Relaxed structures: AlP

The crystal structure of AlP was changed from wurtzite to WC type or zinc blende. The composition was held, and the atoms and the lattice relaxed within each structure's symmetry.

AlP (P-6m2), unstable to distortion according to a learned potential, relaxed in PBEsol (VASP):
{"group": "P-6m2", "cell": {"a": 3.538, "c": 3.033}, "sites": [["Al", "1a", 0, 0, 0], ["P", "1d", "1/3", "2/3", 0.5]]}
